Trigonal Ta3Nb2C5 from first principles

The starting structure is that of TaC (Fm-3m), with 2/5 of the Ta replaced by Nb in one ordered arrangement.

PBE: plane-wave DFT, gave the structure
PET-MAD-S 1.6: machine-learned potential, relaxed for itself

Computing times, on virtual CPUs of a shared Intel Xeon (Granite Rapids) server
Method | k-points | One run
PBE | 11×11×11 | 74 s on 2 CPUs
r2SCAN+D3(BJ)-ATM+SOC | 11×11×11 | 11 min on 2 CPUs
PET-MAD-S 1.6 | n/a | under 1 s on 1 CPU
One run is the wall time to compute the 10-atom cell from scratch, at fixed geometry with those k-points, plus any analysis of its bands, orbitals and charges, which differs between methods.

The density of states is a broadened average over interpolated bands, and can be 20% or more from the value at the Fermi level itself. The formation energy's elemental references include diamond-cubic C.

Method | Formation energy (eV/atom) | Bulk modulus (GPa) | Density of states within 0.4 eV of E_F (states/eV per atom)
PBE | −0.645 | n/a | 0.35
PET-MAD-S 1.6 | −0.722 | 235 | n/a

At 0 K, PET-MAD-S 1.6 finds it unstable, with imaginary vibration in a supercell of 40 atoms (down to 80i cm⁻¹).

The crystal is trigonal (R-3m). Its primitive cell in POSCAR format:
Ta3Nb2C5
1.0
-3.1676 0 0
-1.5838 -2.7432 0
1.5838 0.9144 12.9339
C Nb Ta
5 2 3
Direct
0.5 0.5 0.5
0.8995 0.8995 0.6985
0.3005 0.3005 0.9014
0.6995 0.6995 0.0986
0.1005 0.1005 0.3015
0.5999 0.5999 0.7997
0.4001 0.4001 0.2003
0.7998 0.7998 0.3994
0.2002 0.2002 0.6006
0 0 0